Relaxed structures: LuCo3

In LuCo3, one Co atom in 27 (site 2 of 3) was replaced by Ni or Ir. All runs used one cell of 36 atoms, in which the atoms and the lattice relaxed.

LuCo3 (C2/m), spin-polarized, relaxed in PBEsol:
{"group": "C2/m", "cell": {"a": 8.384, "b": 4.84, "c": 8.394, "beta": 109.43}, "sites": [["Co", "2d", 0, 0.5, 0.5], ["Co", "4i", 0.0838, 0.5, 0.2462], ["Co", "4i", 0.165, 0.5, 0.9953], ["Co", "8j", 0.1688, 0.2474, 0.7539], ["Lu", "2a", 0, 0, 0], ["Lu", "4i", 0.1401, 0, 0.4203]]}

Ni substituting for Co (site 2 of 3) in LuCo3 (C2/m), 1 in 27, spin-polarized, relaxed in PBEsol:
36
Lattice="-7.2579 4.1889 0.0002 7.2592 4.1911 -0.0004 -2.4194 -1.3969 -7.9197" pbc="T T T"
Ni -2.42 1.396 -7.903
Co 2.419 1.401 -7.88
Lu -0.042 2.769 -7.918
Co 0.004 5.584 -7.88
Co -3.643 0.69 -5.977
Co -1.195 0.69 -5.975
Co 1.2 0.693 -5.966
Co -7.256 2.805 -5.968
Co -2.419 2.81 -5.975
Co 2.419 2.806 -5.965
Co -3.617 4.883 -5.969
Co -1.219 4.883 -5.966
Co 1.22 4.882 -5.965
Lu -4.832 2.79 -4.593
Lu -0.006 2.79 -4.587
Lu 4.84 2.801 -4.593
Co -2.422 1.395 -3.956
Co -4.836 5.585 -3.956
Co 0.001 5.589 -3.956
Lu 0.002 0.002 -3.329
Lu -2.416 4.19 -3.329
Lu 2.415 4.188 -3.329
Co -3.645 2.101 -1.955
Co -4.836 4.172 -1.952
Co 4.838 4.173 -1.955
Co -3.611 6.291 -1.953
Co -1.222 6.296 -1.952
Co 1.225 6.296 -1.953
Co -1.203 2.099 -1.946
Co 1.202 2.1 -1.945
Co 0.001 4.181 -1.945
Lu 0.001 0.048 -0.001
Lu -2.377 4.166 -0.001
Co -4.781 5.556 -0.036
Co 4.778 5.552 -0.034
Co 0.003 5.651 -0.036

Ni substituting for Co (site 2 of 3) in LuCo3 (C2/m), 1 in 27, spin-polarized, relaxed in r2SCAN (doubtful: this method may have relaxed the cell to another structure than the given one):
36
Lattice="-7.4295 4.0885 0.0878 7.6036 4.3899 -0.1757 -2.3908 -1.3803 -7.8834" pbc="T T T"
Lu 0.158 2.884 -7.966
Co 2.705 4.355 -7.964
Lu -2.395 -1.329 -7.883
Lu -4.767 2.78 -7.883
Co -2.318 4.296 -7.89
Co -7.287 4.122 -7.802
Co -3.646 0.688 -5.955
Co -1.14 0.746 -5.957
Co -2.343 2.829 -5.957
Co 2.657 2.916 -6.042
Co -3.571 4.938 -5.962
Co -1.041 4.99 -6.01
Co 1.435 5.032 -6.042
Co -7.357 2.716 -5.874
Co -6.047 4.881 -5.922
Lu 5.15 2.984 -4.697
Lu 0.14 2.874 -4.608
Lu -4.863 2.767 -4.521
Co -2.398 1.408 -3.963
Co 0.189 5.697 -4.021
Co -4.82 5.592 -3.933
Lu -2.358 4.228 -3.365
Lu 2.656 4.326 -3.439
Lu -7.366 4.121 -3.277
Co 5.146 4.383 -2.104
Co -1.179 2.112 -1.967
Co 1.34 2.169 -2.02
Co 0.13 4.265 -2.02
Co -3.589 6.304 -1.958
Co -1.066 6.355 -1.999
Co 1.42 6.408 -2.046
Co -3.653 2.064 -1.928
Co -4.877 4.177 -1.911
Ni 0.102 2.852 -0.074
Co -2.351 7.016 -0.086
Co -4.947 2.734 0.002

Ir substituting for Co (site 2 of 3) in LuCo3 (C2/m), 1 in 27, spin-polarized, relaxed in PBEsol:
36
Lattice="-7.2758 4.2001 -0.0001 7.2763 4.201 0.0001 -2.4256 -1.4004 -7.9624" pbc="T T T"
Lu -4.9 2.826 -7.961
Lu -2.427 6.945 -7.961
Ir -2.42 1.403 -7.942
Co -4.852 5.595 -7.925
Co -0.005 5.602 -7.925
Co -7.273 2.818 -6.009
Co 2.424 2.815 -6.008
Co -6.073 4.888 -6.006
Co -3.621 4.894 -6.009
Co -1.228 4.898 -6.006
Co 1.225 4.893 -6.008
Co -3.67 0.682 -5.944
Co -1.184 0.68 -5.94
Co -2.428 2.835 -5.94
Lu -4.858 2.804 -4.607
Lu 0.006 2.804 -4.616
Lu -2.425 6.993 -4.607
Co -2.434 1.395 -3.968
Co -4.844 5.596 -4.002
Co 0 5.609 -4.002
Lu -7.276 4.194 -3.34
Lu -2.43 4.203 -3.34
Lu 2.429 4.203 -3.34
Co -3.654 2.106 -1.95
Co -1.218 2.097 -2.015
Co 1.221 2.096 -2.023
Co -4.848 4.188 -1.956
Co 0 4.21 -2.023
Co 4.848 4.184 -1.95
Co -3.625 6.303 -1.958
Co -1.221 6.309 -1.956
Co 1.221 6.31 -1.957
Co -2.386 1.423 -0.036
Co 2.387 1.426 -0.039
Lu 2.479 4.231 0.001
Co 0.004 5.554 -0.039

Ir substituting for Co (site 2 of 3) in LuCo3 (C2/m), 1 in 27, spin-polarized, relaxed in r2SCAN (doubtful: this method may have relaxed the cell to another structure than the given one):
36
Lattice="-7.4515 4.1046 0.0771 7.6227 4.401 -0.1542 -2.4143 -1.3939 -7.9167" pbc="T T T"
Lu 0.188 2.911 -7.99
Co 2.73 4.378 -7.977
Lu -2.248 7.102 -7.988
Lu -4.852 2.81 -7.911
Co -2.318 4.292 -7.924
Co -7.32 4.155 -7.847
Co 2.66 2.922 -6.067
Co 1.434 5.046 -6.067
Co -6.083 4.891 -5.952
Co -3.581 4.946 -5.983
Co -1.061 4.995 -6.029
Co -3.679 0.678 -5.911
Co -1.136 0.727 -5.922
Co -7.385 2.733 -5.906
Co -2.365 2.856 -5.922
Lu 0.136 2.881 -4.617
Lu -2.294 7.075 -4.612
Lu -4.898 2.784 -4.535
Co 0.18 5.71 -4.051
Co -2.431 1.399 -3.97
Co -4.844 5.609 -3.974
Lu 2.656 4.336 -3.454
Lu -2.382 4.238 -3.368
Lu -7.399 4.126 -3.291
Co 1.362 2.155 -2.069
Co 0.12 4.305 -2.069
Co 5.141 4.385 -2.082
Co -1.212 2.102 -2.024
Co -3.607 6.323 -1.967
Co -1.083 6.374 -2.011
Co 1.416 6.424 -2.044
Co -3.682 2.062 -1.928
Co -4.9 4.183 -1.934
Ir 0.066 2.84 -0.059
Co -2.351 7.021 -0.078
Co -4.973 2.762 0
